Relaxed structures: SiO2

Shear strain was applied to SiO2 between [0001] and [1-100]. The strain is the decrease of the right angle between them, in hundredths of a radian. Only the atoms relaxed in the strained cells.

SiO2 (P63/mmc), +0.75% shear strain between [0001] and [1-100], relaxed in PBE (Quantum ESPRESSO):
{"group": "C2/m", "cell": {"a": 9.144, "b": 5.279, "c": 8.616, "beta": 90.43}, "sites": [["O", "2b", 0, 0.5, 0], ["O", "2d", 0, 0.5, 0.5], ["O", "4e", 0.25, 0.25, 0], ["O", "4f", 0.25, 0.25, 0.5], ["O", "4i", 0.1667, 0.5, 0.25], ["Si", "4i", 0.1664, 0.5, 0.4376], ["Si", "4i", 0.167, 0.5, 0.0624]]}

SiO2 (P63/mmc), +1.5% shear strain between [0001] and [1-100], relaxed in PBE (Quantum ESPRESSO):
{"group": "C2/m", "cell": {"a": 9.144, "b": 5.279, "c": 8.616, "beta": 90.86}, "sites": [["O", "2b", 0, 0.5, 0], ["O", "2d", 0, 0.5, 0.5], ["O", "4e", 0.25, 0.25, 0], ["O", "4f", 0.25, 0.25, 0.5], ["O", "4i", 0.1667, 0.5, 0.25], ["Si", "4i", 0.1661, 0.5, 0.4376], ["Si", "4i", 0.1673, 0.5, 0.0624]]}

SiO2 (P63/mmc), +2.25% shear strain between [0001] and [1-100], relaxed in PBE (Quantum ESPRESSO):
{"group": "C2/m", "cell": {"a": 9.144, "b": 5.279, "c": 8.617, "beta": 91.29}, "sites": [["O", "2b", 0, 0.5, 0], ["O", "2d", 0, 0.5, 0.5], ["O", "4e", 0.25, 0.25, 0], ["O", "4f", 0.25, 0.25, 0.5], ["O", "4i", 0.1668, 0.5, 0.25], ["Si", "4i", 0.1658, 0.5, 0.4375], ["Si", "4i", 0.1675, 0.5, 0.0625]]}
